Relaxed structures: MgSnTe2

In MgSnTe2, every Te atom was replaced by S or Se. Each began in the structure of MgSnTe2, and the atoms and the lattice relaxed within its symmetry.

MgSnTe2 (P3m1), relaxed in PBEsol (Quantum ESPRESSO):
{"group": "P3m1", "cell": {"a": 4.487, "c": 7.594}, "sites": [["Mg", "1a", 0, 0, 0.9999], ["Sn", "1b", "1/3", "2/3", 0.432], ["Te", "1a", 0, 0, 0.6332], ["Te", "1c", "2/3", "1/3", 0.1405]]}

MgSnTe2 (P3m1), relaxed in BEEF-vdW (VASP):
{"group": "P3m1", "cell": {"a": 4.581, "c": 7.911}, "sites": [["Mg", "1a", 0, 0, 0.9992], ["Sn", "1b", "1/3", "2/3", 0.4412], ["Te", "1a", 0, 0, 0.6387], ["Te", "1c", "2/3", "1/3", 0.1265]]}

MgSnTe2 (P3m1), relaxed in SCAN (VASP):
{"group": "P3m1", "cell": {"a": 4.512, "c": 7.735}, "sites": [["Mg", "1a", 0, 0, 0.0005], ["Sn", "1b", "1/3", "2/3", 0.4378], ["Te", "1a", 0, 0, 0.6371], ["Te", "1c", "2/3", "1/3", 0.1302]]}

MgSnS2 (P3m1), relaxed in PBEsol (Quantum ESPRESSO):
{"group": "P3m1", "cell": {"a": 3.998, "c": 6.972}, "sites": [["Mg", "1a", 0, 0, 0.997], ["S", "1a", 0, 0, 0.6446], ["S", "1c", "2/3", "1/3", 0.1208], ["Sn", "1b", "1/3", "2/3", 0.4432]]}

MgSnS2 (P3m1), relaxed in BEEF-vdW (VASP):
{"group": "P3m1", "cell": {"a": 4.06, "c": 7.202}, "sites": [["Mg", "1a", 0, 0, 0.9965], ["S", "1a", 0, 0, 0.6489], ["S", "1c", "2/3", "1/3", 0.1086], ["Sn", "1b", "1/3", "2/3", 0.4517]]}

MgSnS2 (P3m1), relaxed in SCAN (VASP):
{"group": "P3m1", "cell": {"a": 4.004, "c": 7.11}, "sites": [["Mg", "1a", 0, 0, 0.9976], ["S", "1a", 0, 0, 0.6488], ["S", "1c", "2/3", "1/3", 0.1087], ["Sn", "1b", "1/3", "2/3", 0.4505]]}

MgSnSe2 (P3m1), relaxed in r2SCAN (VASP):
{"group": "P3m1", "cell": {"a": 4.197, "c": 7.357}, "sites": [["Mg", "1a", 0, 0, 0.9979], ["Se", "1a", 0, 0, 0.6443], ["Se", "1c", "2/3", "1/3", 0.1177], ["Sn", "1b", "1/3", "2/3", 0.4458]]}

MgSnSe2 (P3m1), relaxed in PBEsol (Quantum ESPRESSO):
{"group": "P3m1", "cell": {"a": 4.18, "c": 7.212}, "sites": [["Mg", "1a", 0, 0, 0.9979], ["Se", "1a", 0, 0, 0.6405], ["Se", "1c", "2/3", "1/3", 0.1282], ["Sn", "1b", "1/3", "2/3", 0.4389]]}

MgSnSe2 (P3m1), relaxed in BEEF-vdW (VASP):
{"group": "P3m1", "cell": {"a": 4.259, "c": 7.478}, "sites": [["Mg", "1a", 0, 0, 0.9976], ["Se", "1a", 0, 0, 0.645], ["Se", "1c", "2/3", "1/3", 0.1158], ["Sn", "1b", "1/3", "2/3", 0.4473]]}

MgSnSe2 (P3m1), relaxed in SCAN (VASP):
{"group": "P3m1", "cell": {"a": 4.185, "c": 7.356}, "sites": [["Mg", "1a", 0, 0, 0.9977], ["Se", "1a", 0, 0, 0.6445], ["Se", "1c", "2/3", "1/3", 0.1175], ["Sn", "1b", "1/3", "2/3", 0.4458]]}
